Tetragonal IrPd2Zn from first principles

This crystal was modelled from IrRh2Zn (I4/mmm) by replacing Rh by Pd.

We optimised the atoms and lattice with plane-wave r2SCAN in our DFT code, keeping the symmetry. For comparison we relaxed it with PBEsol (our DFT code).

Computing times, on virtual CPUs of a shared AMD EPYC server
Method | k-points | One run
r2SCAN (our DFT code) | 14×14×14 | 63 s on 1 CPU
PBEsol (our DFT code) | 14×14×14 | 44 s on 1 CPU
TM (VASP) | 14×14×14 | not given
LAK (VASP) | 14×14×14 | not given
HSE06 (our DFT code) | 11×11×11 | 38 s on 8 CPUs
PBEsol+DMFT (w2dynamics) | 16×16×16 | not given
One run is the wall time to compute the 4-atom cell from scratch, at fixed geometry with those k-points, plus any analysis of its bands, orbitals and charges, which differs between methods. DMFT's k-points and times are for primitive cells, which can have fewer atoms, and one run covers its bands and all the iterations of its loop.

The plasma energy is the unscreened one, from the bands' slopes on the Fermi surface, which was sampled on a fine grid of its own, and not on the k-mesh. It is not the plasmon's energy, which is shifted by transitions between bands. Among metals that have been measured, Drude fits to optical data mostly come within 10% of such values for simple and noble metals. They are up to about 40% lower for transition metals and their compounds, and lower still for strongly correlated ones. The mean over directions is a root mean square, and can be far from the value in any one direction: here the values in the basal plane and along c differ by a factor of up to 1.6. Spin-orbit coupling can matter with Ir: in tests on metals with 5d elements, it lowered the plasma energy by 5% typically and 17% at most. The product ρλ of resistivity and mean free path follows from the Fermi surface alone, which was sampled on a fine grid of its own, and not on the k-mesh. It assumes one mean free path λ for all electrons, and gives neither ρ nor λ by itself. The smaller it is, the less resistivity a thin film's or wire's surfaces add. As a guide to real films it is rough: among metals that have been measured, fits to resistivity against thickness match it for some, and are larger for most, at times tenfold. The mean over directions is a harmonic one, and can be far from the value in any one direction: here the values in the basal plane and along c differ by a factor of up to 2.0. Spin-orbit coupling can matter with Ir: in tests on W and Pt, it raised ρλ by 10 to 25%. The resistivity is only the part that phonons cause in a perfect, ordered crystal, by the Boltzmann equation with harmonic phonons and no thermal expansion. In tests, half of 74 compounds measured 1.1 to 2 times r2SCAN's value, or 1.2 to 2.1 times PBEsol's, in part from their defects. A quarter measured more, carbides often several times as much, and a few about a third less than was computed. Spin-orbit coupling is left out, and can matter with Ir: in tests with Ta, W, Re, Ir and Pt, leaving it out put the resistivity 4 to 36% low. The mean over directions is the inverse of the mean conductivity, and is near a polycrystal's value.

data_IrPd2Zn
_symmetry_space_group_name_H-M 'I4/mmm'
_symmetry_Int_Tables_number 139
_cell_length_a 3.891
_cell_length_b 3.891
_cell_length_c 7.577
_cell_angle_alpha 90
_cell_angle_beta 90
_cell_angle_gamma 90
loop_
_atom_site_label
_atom_site_fract_x
_atom_site_fract_y
_atom_site_fract_z
Zn1 0 0 0.5
Pd1 0 0.5 0.25
Ir1 0 0 0

Property | r2SCAN | PBEsol
Volume per atom (Å³) | 14.34 | 14.09
Resistivity from phonons at 300 K (mean over directions), in μΩ cm | 40.1 | 37.6
Drude plasma energy (mean over directions), in eV | 3.94 | 3.99
Resistivity times mean free path, ρλ (mean over directions), in 10⁻¹⁶ Ω m² | 9.8 | 9.4

It has no band gap in r2SCAN, and the states at the Fermi level are mainly Pd d and Ir d. It has none in HSE06 either. The machine-learned potential SevenNet-0 has no result, as it relaxes the crystal to another structure. Dynamical mean-field theory (PBEsol+DMFT in w2dynamics; U = 5.1 eV and J = 0.7 eV on Pd d) describes the paramagnet at 600 K. Such results depend on U and J. The paramagnet is a Fermi liquid. It has a mass enhancement of 1.0 and no large unscreened d moment.

At 0 K, r2SCAN finds no imaginary vibration in a supercell of 500 atoms.